Relaxed structures: Al2VO5

Films of Al2VO5 were cut with (001) or (010) faces. Each has the bulk's composition, and bare surfaces. Indices refer to the conventional cell of the ordered crystal (Cmcm). The in-plane lattice was held at the bulk's, and all atoms relaxed.

Al2VO5 (Cmcm), spin-polarized, relaxed in PBEsol:
{"group": "Cmcm", "cell": {"a": 3.572, "b": 9.332, "c": 9.565}, "sites": [["Al", "8f", 0, 0.1411, 0.5571], ["O", "4c", 0, 0.2424, 0.75], ["O", "8f", 0, 0.0457, 0.1177], ["O", "8f", 0, 0.3126, 0.0693], ["V", "4c", 0, 0.1836, 0.25]]}

The (001) surface of Al2VO5 (Cmcm), 14.3 Å film, spin-polarized, relaxed in r2SCAN:
24
Lattice="4.9886 0.0132 0 -1.2665 3.3082 0 0 0 26.2518" pbc="T T F"
O 2.916 3.013 6.805
O 0.387 2.045 7.341
Al 0.639 0.245 7.659
V 1.976 2.653 8.139
O 2.175 0.832 8.489
O 3.618 3.281 9.355
O 1.246 2.374 10.131
Al 1.485 0.568 10.268
Al 2.761 2.953 11.117
O 2.994 1.146 11.361
O 0.599 0.229 11.809
V 1.797 0.688 13.126
O 1.732 2.56 13.126
O 0.599 0.229 14.442
O 2.994 1.146 14.891
Al 2.761 2.953 15.134
Al 1.485 0.568 15.983
O 1.246 2.374 16.121
O 3.618 3.281 16.897
O 2.175 0.832 17.763
V 1.976 2.653 18.112
Al 0.639 0.245 18.593
O 0.387 2.045 18.911
O 2.916 3.013 19.447

The (001) surface of Al2VO5 (Cmcm), 14.3 Å film, spin-polarized, relaxed in PBEsol:
24
Lattice="4.996 0.0001 0 -1.2772 3.3361 0 0 0 26.2518" pbc="T T F"
O 2.904 3.024 6.846
O 0.392 2.063 7.387
Al 0.642 0.246 7.69
V 1.974 2.668 8.198
O 2.196 0.841 8.508
O 3.607 3.293 9.374
O 1.238 2.386 10.152
Al 1.469 0.563 10.293
Al 2.728 2.957 11.214
O 2.982 1.141 11.383
O 0.591 0.226 11.836
V 1.827 0.699 13.126
O 1.798 2.601 13.126
O 0.591 0.226 14.416
O 2.982 1.141 14.868
Al 2.728 2.957 15.038
Al 1.469 0.563 15.959
O 1.238 2.386 16.1
O 3.607 3.293 16.878
O 2.196 0.841 17.744
V 1.974 2.668 18.054
Al 0.642 0.246 18.561
O 0.392 2.063 18.864
O 2.904 3.024 19.406

The (010) surface of Al2VO5 (Cmcm), 9.3 Å film, spin-polarized, relaxed in r2SCAN:
32
Lattice="9.7125 0 0 0 3.5424 0 0 0 21.4795" pbc="T T F"
O 5.934 0 6.532
O 8.634 0 6.532
Al 0.455 0 7.551
Al 4.401 0 7.551
V 7.284 0 7.551
O 0.725 1.771 7.595
O 4.131 1.771 7.595
O 2.428 0 8.174
O 7.284 1.771 8.45
V 2.428 1.771 8.901
O 5.489 0 9.034
O 9.08 0 9.034
Al 5.512 1.771 9.541
Al 9.057 1.771 9.541
O 1.102 1.771 10.208
O 3.755 1.771 10.208
O 5.958 1.771 11.272
O 8.611 1.771 11.272
Al 0.656 1.771 11.938
Al 4.201 1.771 11.938
O 0.632 0 12.445
O 4.224 0 12.445
V 7.284 1.771 12.579
O 2.428 1.771 13.03
O 7.284 0 13.306
V 2.428 0 13.929
Al 5.311 0 13.928
Al 9.257 0 13.928
O 5.582 1.771 13.884
O 8.987 1.771 13.884
O 1.078 0 14.947
O 3.778 0 14.947

The (010) surface of Al2VO5 (Cmcm), 9.3 Å film, spin-polarized, relaxed in PBEsol:
32
Lattice="9.5645 0 0 0 3.5722 0 0 0 21.4795" pbc="T T F"
O 5.826 0 6.519
O 8.521 0 6.519
Al 0.461 0 7.573
Al 4.322 0 7.573
V 7.173 0 7.551
O 0.683 1.786 7.666
O 4.099 1.786 7.666
O 2.391 0 8.122
O 7.173 1.786 8.407
V 2.391 1.786 8.903
O 5.435 0 9.045
O 8.911 0 9.045
Al 5.425 1.786 9.513
Al 8.922 1.786 9.513
O 1.103 1.786 10.225
O 3.679 1.786 10.225
O 5.885 1.786 11.255
O 8.462 1.786 11.255
Al 0.642 1.786 11.966
Al 4.14 1.786 11.966
O 0.653 0 12.435
O 4.129 0 12.435
V 7.173 1.786 12.577
O 2.391 1.786 13.073
O 7.173 0 13.357
O 5.465 1.786 13.814
O 8.881 1.786 13.814
V 2.391 0 13.928
Al 5.243 0 13.907
Al 9.104 0 13.907
O 1.044 0 14.961
O 3.738 0 14.961
